BaAg2HfSeS3 (P1)

This crystal was modelled from BaAg2HfSe4 (I222) by replacing 75% of the Se by S in an ordered pattern.

Method
PBEsol: plane-wave DFT (our DFT code), gave the structure
HSE06: hybrid DFT (VASP), at the PBEsol geometry
PET-OMat-S+D3(BJ): machine-learned potential, relaxed for itself

Computing times, on virtual CPUs of a shared AMD EPYC server
Method | k-points | One run
PBEsol (our DFT code) | 5×5×5 | 1.7 min on 1 CPU
r2SCAN (our DFT code) | 5×5×5 | 77 s on 1 CPU
HSE06 (VASP) | 3×3×3 | not given
PET-OMat-S+D3(BJ) | n/a | under 1 s on 1 CPU
One run is the wall time to compute the 8-atom cell from scratch, at fixed geometry with those k-points, plus any analysis of its bands, orbitals and charges, which differs between methods.

The formation energy's elemental references include the S8 molecule.

Structure
{"space_group": "P1 (No. 1)", "abc_angstrom": [6.374, 6.409, 6.421], "angles": [118.94, 110.31, 99.11], "sites": [["S", "1a", 0.5151, 0.6227, 0.4893], ["S", "1a", 0.1238, 0.0239, 0.5009], ["S", "1a", 0.4731, 0.9818, 0.1054], ["Se", "1a", 0.872, 0.368, 0.9062], ["Ag", "1a", 0.3562, 0.3216, 0.9978], ["Ag", "1a", 0.6697, 0.6845, 0.9976], ["Ba", "1a", 0.0042, 0.5092, 0.5167], ["Hf", "1a", 0.486, 0.9883, 0.4861]]}

Ba has 6 S at 3.26 to 3.37 and 2 Se at 3.31 to 3.35 Å; Hf has 3 S at 2.39 to 2.40 and 1 Se at 2.53 Å.

Properties
Band gap (eV): PBEsol gives 0.85, HSE06 gives 1.68
Formation energy (eV/atom): PBEsol gives −1.103, PET-OMat-S+D3(BJ) gives −1.148
Volume per atom (Å³): PBEsol gives 24.69, PET-OMat-S+D3(BJ) gives 25.14
Bulk modulus (GPa): PBEsol gives 38, PET-OMat-S+D3(BJ) gives 38

In PBEsol the gap is indirect; the valence edge is mainly S p and Ag d.

Stability
At 0 K, PBEsol finds no imaginary vibration at the zone centre.